Relaxed structures from a DFT study of P on F's site in YOF (R-3m)

They can include metastable forms and reference structures, such as a clean host or a free molecule. Learned potentials proposed many of the starting structures, and made any amorphous part.

A periodic cell (F21O22PY22, charge +3, net moment 1 μB), relaxed in DD-RSH-CAM:
66
Lattice="7.5924 -6.5752 0 -7.5924 -2.1917 6.2998 -1.8981 -7.6711 -6.2998" pbc="T T T"
F 0.005 -8.801 -5.624
Y 3.761 -13.139 -4.555
Y -1.848 -9.855 -4.566
Y 1.93 -9.881 -4.569
O -1.946 -7.665 -4.071
O 1.905 -14.181 -3.987
O 0.049 -10.954 -4.021
O 3.818 -11 -4.037
O 1.792 -7.718 -3.971
O -0.204 -13.267 -2.486
O 5.673 -9.646 -2.463
O 1.946 -9.905 -2.354
O -1.843 -9.829 -2.295
O -3.849 -6.533 -2.294
O -5.657 -9.791 -2.217
O -0.038 -6.653 -2.25
Y -1.983 -7.632 -1.884
Y 0.008 -10.981 -1.812
Y 3.802 -10.911 -1.771
Y -3.748 -10.886 -1.676
Y 1.878 -7.735 -1.728
Y -5.761 -7.633 -1.745
Y -0.015 -4.411 -1.734
Y 5.695 -7.647 -1.581
F 1.698 -12.096 -0.68
F -5.606 -12.043 -0.682
F -1.834 -12.029 -0.659
F -7.641 -8.76 -0.676
F 1.895 -5.551 -0.694
F -1.9 -5.31 -0.746
F 0.334 -9.046 -0.563
F -3.75 -8.721 -0.623
F 3.781 -8.743 -0.63
F -0.046 -2.258 -0.63
F -1.928 -14.25 0.632
F -3.841 -4.391 0.628
F -5.763 -7.69 0.709
F 5.676 -7.628 0.667
F 3.788 -4.392 0.65
F -3.712 -10.901 0.847
P -1.61 -7.69 0.888
F 1.925 -7.643 0.896
F -0.021 -4.442 0.862
F -0.036 -11.024 1.039
O -1.847 -9.033 1.65
Y 1.99 -5.389 1.63
Y -1.905 -12.226 1.671
Y 0.461 -9.037 1.782
Y -7.643 -8.824 1.751
Y -4.094 -8.753 1.751
Y 3.868 -8.665 1.801
O -0.561 -6.92 1.776
Y -5.715 -5.579 1.796
Y -2.099 -5.172 1.769
O -3.842 -6.562 2.331
O 2.179 -10.009 2.412
O -7.636 -6.691 2.351
O -1.893 -3.13 2.354
O -3.762 -8.844 3.947
O 0.049 -8.834 3.942
O -1.831 -5.432 3.957
O -5.709 -5.538 4.069
Y -3.777 -6.595 4.545
Y -0.047 -6.627 4.636
Y -5.603 -3.336 4.661
F -1.907 -7.661 5.575

A periodic cell (F21O22PY22, charge +2), relaxed in DD-RSH-CAM:
66
Lattice="7.5924 -6.5752 0 -7.5924 -2.1917 6.2998 -1.8981 -7.6711 -6.2998" pbc="T T T"
F -0.009 -8.79 -5.632
Y 3.772 -13.157 -4.56
Y -1.863 -9.86 -4.567
Y 1.943 -9.864 -4.595
O 3.829 -11.019 -4.066
O -1.941 -7.669 -4.055
O 0.041 -10.953 -4.046
O 1.822 -7.697 -3.999
O -0.193 -13.262 -2.486
O 5.663 -9.647 -2.48
O 1.982 -9.919 -2.424
O -1.829 -9.826 -2.288
O -0.019 -6.667 -2.256
O -3.844 -6.544 -2.301
O -5.655 -9.794 -2.229
Y 0.023 -10.99 -1.837
Y 3.807 -10.921 -1.787
Y -1.963 -7.629 -1.833
Y -3.745 -10.876 -1.678
Y 1.888 -7.747 -1.749
Y -5.753 -7.639 -1.749
Y -0.035 -4.407 -1.727
Y 5.695 -7.625 -1.64
F -1.9 -5.328 -0.788
F 1.709 -12.084 -0.71
F -5.634 -12.033 -0.675
F -1.824 -12.029 -0.681
F -7.621 -8.748 -0.685
F 1.875 -5.524 -0.696
F 0.533 -9.183 -0.582
F 3.779 -8.769 -0.648
F -3.753 -8.726 -0.638
F -0.085 -2.259 -0.619
F -1.919 -14.258 0.604
F 5.662 -7.621 0.643
F -3.837 -4.425 0.618
F -5.747 -7.655 0.702
F 3.777 -4.401 0.66
F -3.702 -10.906 0.819
F -0.031 -4.448 0.839
P -1.554 -7.701 0.931
F 1.933 -7.621 0.866
F -0.054 -11.038 1.034
Y -1.911 -12.225 1.648
Y 1.957 -5.408 1.633
Y 0.42 -9.01 1.738
Y -7.632 -8.828 1.75
O -1.855 -9.046 1.834
Y -4.032 -8.676 1.771
Y 3.868 -8.682 1.784
Y -5.745 -5.554 1.808
Y -2.128 -5.256 1.817
O -0.537 -6.876 1.962
O 3.802 -6.52 2.308
O -1.893 -3.147 2.35
O 2.169 -9.992 2.39
O -7.647 -6.699 2.354
O -3.919 -6.517 2.418
O -3.793 -8.819 3.991
O 0.067 -8.847 3.967
O -1.876 -5.41 4.014
O -5.76 -5.5 4.095
Y -3.822 -6.572 4.591
Y -0.071 -6.635 4.565
Y -5.621 -3.311 4.642
F -1.909 -7.658 5.563

A periodic cell (F21O22PY22, charge +1, net moment 1 μB), relaxed in DD-RSH-CAM:
66
Lattice="7.5924 -6.5752 0 -7.5924 -2.1917 6.2998 -1.8981 -7.6711 -6.2998" pbc="T T T"
F 0.012 -8.764 -5.591
Y 3.763 -13.146 -4.591
Y 1.911 -9.869 -4.574
Y -1.901 -9.843 -4.588
O -1.905 -7.646 -4.074
O -0.009 -10.98 -4.049
O 3.806 -10.985 -4.045
O 1.918 -7.68 -3.997
O -0.151 -13.222 -2.398
O 1.931 -9.914 -2.383
O -3.857 -6.625 -2.366
O -1.873 -9.831 -2.34
O 5.672 -9.813 -2.325
O 0.016 -6.636 -2.326
O -5.672 -9.777 -2.182
Y -1.914 -7.641 -1.894
Y -0.004 -10.97 -1.806
Y 3.786 -10.976 -1.785
Y -5.761 -7.621 -1.752
Y 1.872 -7.745 -1.736
Y 5.679 -7.694 -1.717
Y -0.053 -4.419 -1.732
Y -3.752 -10.837 -1.635
F -1.965 -5.409 -1.02
F 0.188 -9.008 -0.79
F 1.833 -12.089 -0.745
F -5.702 -12.049 -0.664
F -1.848 -11.989 -0.666
F 3.745 -8.781 -0.652
F -0.013 -2.216 -0.651
F -7.611 -8.726 -0.648
F 1.833 -5.534 -0.633
F -3.554 -8.677 -0.54
F -1.922 -14.222 0.637
F -3.8 -10.944 0.708
F -5.655 -7.682 0.701
F 5.653 -7.628 0.661
F -3.815 -4.398 0.672
F 3.763 -4.404 0.675
F 0.071 -11.069 0.8
F 1.837 -7.735 0.829
F -0.142 -4.388 0.781
P -1.18 -7.216 0.867
Y -1.912 -12.083 1.746
Y -7.563 -8.777 1.729
Y 1.883 -5.454 1.682
Y -3.801 -8.788 1.821
Y 3.773 -8.669 1.775
Y -5.695 -5.578 1.804
Y 0.16 -9.125 1.855
Y -2.158 -5.153 1.954
O -0.255 -6.692 2.133
O -1.884 -9.887 2.314
O -7.608 -6.626 2.327
O 3.737 -6.531 2.28
O 2.066 -9.986 2.406
O -3.829 -6.566 2.396
O -1.949 -3.072 2.379
O -3.811 -8.787 4.048
O 0.062 -8.8 4.039
O -5.727 -5.53 4.077
O -1.898 -5.379 4.094
Y -3.835 -6.597 4.623
Y -0.049 -6.598 4.642
Y -5.633 -3.321 4.656
F -1.906 -7.653 5.578

A periodic cell (F21O22PY22), relaxed in DD-RSH-CAM:
66
Lattice="7.5924 -6.5752 0 -7.5924 -2.1917 6.2998 -1.8981 -7.6711 -6.2998" pbc="T T T"
F 0.014 -8.766 -5.587
Y 3.768 -13.158 -4.583
Y 1.918 -9.857 -4.579
Y -1.903 -9.842 -4.569
O -1.892 -7.644 -4.061
O -0.016 -10.984 -4.045
O 3.807 -10.993 -4.047
O 1.943 -7.67 -4.013
O -0.127 -13.221 -2.381
O 1.94 -9.908 -2.402
O -3.857 -6.628 -2.362
O 0.041 -6.622 -2.353
O -1.874 -9.83 -2.325
O 5.674 -9.83 -2.312
O -5.678 -9.789 -2.193
Y 0.001 -10.976 -1.813
Y 3.78 -10.977 -1.792
Y 1.881 -7.734 -1.754
Y -1.878 -7.622 -1.842
Y 5.677 -7.713 -1.704
Y -5.747 -7.629 -1.749
Y -0.062 -4.43 -1.709
Y -3.754 -10.842 -1.643
F -1.996 -5.385 -1.06
F 1.84 -12.068 -0.754
F 0.216 -9.028 -0.823
F -5.71 -12.04 -0.663
F -1.848 -12.003 -0.686
F 3.759 -8.788 -0.667
F -7.606 -8.741 -0.66
F -3.608 -8.686 -0.573
F 1.851 -5.532 -0.645
F -0.029 -2.19 -0.637
F -1.913 -14.23 0.629
F -3.779 -10.954 0.691
F -5.662 -7.649 0.689
F 5.648 -7.635 0.68
F -3.819 -4.396 0.679
F 3.763 -4.399 0.682
F 0.053 -11.061 0.788
F 1.878 -7.746 0.802
F -0.124 -4.347 0.752
P -1.221 -7.244 0.853
Y -1.911 -12.101 1.75
Y -7.544 -8.776 1.725
Y 1.836 -5.492 1.685
Y -3.69 -8.722 1.814
Y 3.766 -8.687 1.781
Y -5.721 -5.556 1.82
Y 0.098 -9.102 1.862
Y -2.158 -5.213 1.947
O -0.184 -6.647 2.161
O -7.612 -6.622 2.332
O 3.736 -6.544 2.284
O -1.888 -9.965 2.354
O 2.043 -9.973 2.411
O -3.893 -6.526 2.438
O -1.944 -3.099 2.381
O -3.786 -8.77 4.049
O 0.039 -8.805 4.051
O -5.757 -5.509 4.105
O -1.916 -5.39 4.103
Y -3.849 -6.588 4.643
Y -0.06 -6.602 4.591
Y -5.652 -3.314 4.653
F -1.906 -7.654 5.594

A periodic cell (F21O22PY22, charge -1, net moment 1 μB), relaxed in DD-RSH-CAM:
66
Lattice="7.5924 -6.5752 0 -7.5924 -2.1917 6.2998 -1.8981 -7.6711 -6.2998" pbc="T T T"
F 0.03 -8.801 -5.651
Y 3.77 -13.136 -4.635
Y -1.889 -9.9 -4.618
Y 1.919 -9.872 -4.569
O -1.903 -7.675 -4.221
O 3.829 -10.965 -4.061
O 0.013 -10.964 -4.025
O 1.836 -7.703 -3.98
O -1.871 -9.855 -2.382
O 1.973 -9.92 -2.373
O -3.793 -6.573 -2.406
O -0.018 -6.581 -2.375
O 5.688 -9.834 -2.324
O 0.055 -13.119 -2.247
O 3.76 -6.586 -2.22
Y -1.91 -7.679 -2.011
Y 3.827 -10.979 -1.774
Y 0.037 -10.94 -1.755
Y -5.671 -7.678 -1.77
Y -3.796 -10.906 -1.733
Y 1.86 -7.717 -1.729
Y 5.686 -7.674 -1.723
Y -0.039 -4.403 -1.743
F -4.004 -8.874 -0.888
F 0.247 -8.924 -0.836
F -1.905 -5.347 -0.796
F 1.956 -12.054 -0.669
F -5.67 -12.044 -0.685
F -1.891 -11.988 -0.7
F -7.555 -8.75 -0.675
F 3.757 -8.81 -0.693
F 1.847 -5.508 -0.666
F -0.053 -2.214 -0.663
P -1.895 -7.705 0.555
F -1.869 -14.189 0.661
F 0.011 -10.962 0.721
F -3.803 -10.92 0.727
F -5.681 -7.674 0.729
F 1.896 -7.684 0.744
F 5.627 -7.688 0.659
F -3.765 -4.393 0.739
F -0.025 -4.398 0.732
F 3.783 -4.384 0.688
Y -1.888 -12.007 1.736
Y 3.789 -8.78 1.741
Y -7.581 -8.743 1.688
Y -5.698 -5.478 1.774
Y 1.892 -5.48 1.776
Y 0.09 -8.752 1.873
Y -3.886 -8.747 1.873
Y -1.912 -5.44 1.885
O 1.929 -9.911 2.331
O -7.594 -6.57 2.299
O 3.791 -6.574 2.281
O -1.897 -3.234 2.327
O -1.896 -9.867 2.367
O -3.902 -6.516 2.459
O 0.098 -6.511 2.454
O -3.865 -2.218 3.955
O 0.028 -8.768 4.087
O -5.754 -5.469 4.085
O -1.901 -5.457 4.076
Y -3.839 -6.559 4.615
Y 0.033 -6.537 4.613
Y -5.68 -3.306 4.592
F -1.9 -7.658 5.615

A periodic cell (F21O22PY22, charge -2), relaxed in DD-RSH-CAM:
66
Lattice="7.5924 -6.5752 0 -7.5924 -2.1917 6.2998 -1.8981 -7.6711 -6.2998" pbc="T T T"
F 0.025 -8.802 -5.655
Y 3.783 -13.147 -4.618
Y -1.894 -9.892 -4.603
Y 1.922 -9.873 -4.569
O -1.895 -7.676 -4.2
O 3.828 -10.976 -4.059
O 0.019 -10.96 -4.019
O 1.84 -7.716 -3.99
O -1.87 -9.876 -2.38
O 1.981 -9.921 -2.373
O -3.789 -6.575 -2.394
O -0.005 -6.57 -2.372
O 5.691 -9.844 -2.333
O 0.064 -13.116 -2.24
O 3.774 -6.579 -2.217
Y -1.894 -7.689 -1.937
Y 3.837 -10.98 -1.771
Y -3.799 -10.924 -1.752
Y 0.037 -10.94 -1.755
Y -5.668 -7.679 -1.76
Y 1.874 -7.703 -1.748
Y 5.682 -7.69 -1.71
Y -0.04 -4.399 -1.74
F -4.018 -8.895 -0.904
F 0.255 -8.914 -0.868
F -1.898 -5.194 -0.811
F 1.952 -12.051 -0.669
F -5.674 -12.042 -0.685
F -1.891 -12.005 -0.708
F -7.56 -8.753 -0.676
F 3.765 -8.805 -0.693
F 1.858 -5.502 -0.666
F -0.061 -2.206 -0.656
P -1.904 -7.661 0.564
F -1.865 -14.202 0.667
F -0.002 -10.967 0.701
F -3.795 -10.942 0.717
F -5.685 -7.68 0.714
F 1.9 -7.683 0.732
F 5.627 -7.678 0.676
F -3.793 -4.377 0.737
F 0.005 -4.38 0.738
F 3.787 -4.384 0.693
Y -1.886 -12.019 1.748
Y -7.569 -8.754 1.698
Y 3.767 -8.783 1.745
Y -3.8 -8.764 1.837
Y -0.002 -8.764 1.837
Y -5.694 -5.481 1.776
Y -1.912 -5.465 1.827
Y 1.891 -5.486 1.777
O 1.911 -9.915 2.323
O -7.587 -6.574 2.295
O 3.793 -6.574 2.288
O -1.906 -3.21 2.319
O -1.898 -9.951 2.441
O -3.922 -6.507 2.468
O 0.117 -6.502 2.464
O -3.882 -2.221 3.952
O 0.007 -8.762 4.091
O -5.76 -5.459 4.091
O -1.902 -5.465 4.071
Y -3.832 -6.559 4.604
Y 0.023 -6.543 4.602
Y -5.704 -3.297 4.572
F -1.901 -7.653 5.631

A periodic cell (F21O22PY22, charge +6), relaxed in r2SCAN:
66
Lattice="7.5924 -6.5752 0 -7.5924 -2.1917 6.2998 -1.8981 -7.6711 -6.2998" pbc="T T T"
F 1.957 -11.946 -5.55
F 0.078 -8.686 -5.571
Y 3.838 -13.094 -4.495
Y -1.773 -9.744 -4.528
Y 1.885 -9.876 -4.445
O 0.033 -10.95 -4.005
O 3.816 -10.902 -3.961
O -1.891 -7.611 -3.961
O 1.882 -7.667 -3.839
O -0.206 -13.268 -2.526
O 5.744 -9.683 -2.369
O -5.673 -9.82 -2.322
O -1.847 -9.83 -2.286
O -0.018 -6.53 -2.262
O 1.84 -9.875 -2.178
O -3.837 -6.501 -2.249
Y 1.817 -14.194 -1.84
Y -0.066 -11.034 -1.767
Y -3.744 -10.918 -1.832
Y -1.935 -7.61 -1.786
Y 0.073 -4.365 -1.807
Y 3.791 -10.917 -1.743
Y 1.688 -7.749 -1.612
Y 5.897 -7.723 -1.443
F -3.802 -8.728 -0.858
F 2.233 -5.631 -0.821
F -1.903 -12.117 -0.723
F 1.761 -12.097 -0.703
F -7.646 -8.76 -0.728
F 3.767 -8.412 -0.743
F -1.872 -5.428 -0.715
F -5.658 -11.953 -0.622
F -0.142 -8.66 -0.556
F 0.144 -2.307 -0.616
F -3.751 -11.056 0.639
F -5.803 -7.659 0.626
F -3.788 -4.341 0.639
F -1.862 -14.217 0.712
F 5.808 -7.618 0.738
F 0.139 -4.647 0.683
F -0.048 -10.98 0.769
F 1.769 -7.555 0.847
Y -4.272 -9.053 1.212
Y -1.863 -5.083 1.536
O -2.014 -9.191 1.646
O -3.276 -6.978 1.63
Y -5.725 -5.499 1.646
Y 2.083 -5.374 1.616
Y -1.898 -12.161 1.688
Y 0.316 -8.989 1.663
Y 3.856 -8.663 1.731
Y -7.657 -8.744 1.768
O 3.848 -6.514 2.242
O -1.819 -3.112 2.223
O 2.073 -9.96 2.27
O -0.873 -7.084 2.288
O -7.57 -6.554 2.287
P -2.215 -7.836 2.379
O -2.924 -8.258 3.666
O -1.967 -5.404 3.842
O 0.032 -8.898 3.924
O -5.5 -5.578 3.884
Y -5.585 -3.295 4.567
Y -0.037 -6.623 4.653
Y -3.695 -6.362 4.823
F -1.844 -7.591 5.753

A periodic cell (F21O22PY22, charge +4), relaxed in r2SCAN:
66
Lattice="7.5924 -6.5752 0 -7.5924 -2.1917 6.2998 -1.8981 -7.6711 -6.2998" pbc="T T T"
F -0.006 -8.775 -5.659
Y -1.807 -9.769 -4.552
Y 3.805 -13.159 -4.501
Y 1.888 -9.953 -4.527
O 1.916 -14.186 -3.973
O 0.034 -10.959 -3.991
O 3.803 -11.002 -3.993
O -1.92 -7.646 -3.997
O 1.671 -7.826 -3.915
O -0.199 -13.256 -2.477
O 5.679 -9.629 -2.483
O -1.86 -9.832 -2.262
O 1.902 -9.912 -2.23
O -5.696 -9.828 -2.237
O -3.808 -6.551 -2.21
O -0.03 -6.568 -2.233
Y -0.032 -10.986 -1.763
Y 0.045 -4.382 -1.795
Y -3.771 -10.878 -1.683
Y 3.814 -10.911 -1.749
Y -5.741 -7.657 -1.73
Y -1.918 -7.652 -1.744
Y 1.822 -7.72 -1.665
Y 5.706 -7.632 -1.623
F -5.641 -12.088 -0.659
F -1.888 -12.064 -0.683
F 1.712 -12.139 -0.672
F -7.607 -8.718 -0.658
F 1.903 -5.475 -0.693
F -1.845 -5.198 -0.693
F 0.051 -2.285 -0.716
F -3.838 -8.775 -0.586
F 0.029 -8.825 -0.575
F 3.796 -8.756 -0.599
F -1.947 -14.276 0.64
F 5.75 -7.607 0.636
F 3.826 -4.416 0.643
F -3.845 -4.464 0.697
F -3.77 -11.003 0.801
F -5.703 -7.692 0.818
F 1.886 -7.607 0.826
F 0.063 -4.384 0.836
F -0.035 -10.996 0.865
P -1.925 -7.609 1.167
Y 2.002 -5.395 1.646
Y -1.919 -12.209 1.652
Y -4.197 -9.027 1.744
Y 0.379 -8.989 1.738
Y -7.681 -8.8 1.75
Y -5.743 -5.533 1.657
Y -1.902 -4.972 1.673
O -1.911 -9.104 1.755
Y 3.838 -8.642 1.777
O -3.202 -6.925 1.9
O -0.649 -6.924 1.883
O 2.117 -9.99 2.338
O -7.625 -6.619 2.287
O -1.868 -3.003 2.347
O -3.831 -8.829 3.937
O 0.059 -8.826 3.939
O -5.52 -5.63 3.856
O -1.89 -5.395 3.892
Y -3.708 -6.616 4.606
Y -0.051 -6.616 4.606
Y -5.595 -3.348 4.613
F -1.896 -7.653 5.566

A periodic cell (F21O22PY22, charge -1, atomic moments summing to 0.7 μB), relaxed in r2SCAN:
66
Lattice="7.5924 -6.5752 0 -7.5924 -2.1917 6.2998 -1.8981 -7.6711 -6.2998" pbc="T T T"
F 0.032 -8.794 -5.645
Y 3.769 -13.141 -4.636
Y -1.895 -9.89 -4.614
Y 1.918 -9.872 -4.577
O -1.899 -7.664 -4.221
O 3.82 -10.974 -4.065
O 0.007 -10.965 -4.031
O 1.865 -7.699 -3.996
O -1.877 -9.854 -2.364
O 1.963 -9.914 -2.366
O -3.805 -6.575 -2.389
O -0.001 -6.587 -2.357
O 0.02 -13.147 -2.269
O -5.726 -9.864 -2.3
O 5.686 -9.843 -2.323
O 3.775 -6.582 -2.219
Y -1.908 -7.662 -1.982
Y 0.025 -10.953 -1.756
Y 3.823 -10.976 -1.765
Y -3.784 -10.907 -1.713
Y -5.677 -7.667 -1.748
Y 1.874 -7.71 -1.729
Y 5.682 -7.694 -1.706
Y -0.03 -4.397 -1.736
F 0.236 -8.918 -0.807
F -3.899 -8.818 -0.779
F -1.894 -5.283 -0.823
F 1.925 -12.06 -0.675
F -5.676 -12.039 -0.676
F -1.882 -11.993 -0.699
F 3.768 -8.804 -0.678
F -7.567 -8.749 -0.676
F 1.848 -5.506 -0.664
F -0.042 -2.209 -0.661
F -1.88 -14.197 0.646
P -1.861 -7.65 0.558
F 0.006 -10.967 0.719
F -3.787 -10.928 0.704
F -5.67 -7.675 0.709
F 1.888 -7.69 0.726
F 5.641 -7.686 0.669
F -3.788 -4.398 0.713
F -0.034 -4.394 0.724
F 3.775 -4.391 0.686
Y -1.897 -12.036 1.733
Y -7.566 -8.754 1.683
Y 3.778 -8.763 1.741
Y -5.7 -5.485 1.766
Y 1.87 -5.495 1.751
Y -3.825 -8.765 1.855
Y 0.03 -8.837 1.85
Y -1.967 -5.422 1.854
O 1.95 -9.909 2.333
O -7.594 -6.58 2.289
O 3.784 -6.576 2.276
O -1.912 -3.221 2.321
O -1.906 -9.931 2.4
O -3.903 -6.524 2.45
O 0.031 -6.546 2.377
O 0.016 -8.774 4.087
O -5.743 -5.462 4.088
O -1.908 -5.449 4.077
Y -3.837 -6.561 4.622
Y 0.008 -6.555 4.588
Y -5.682 -3.295 4.597
F -1.907 -7.658 5.612
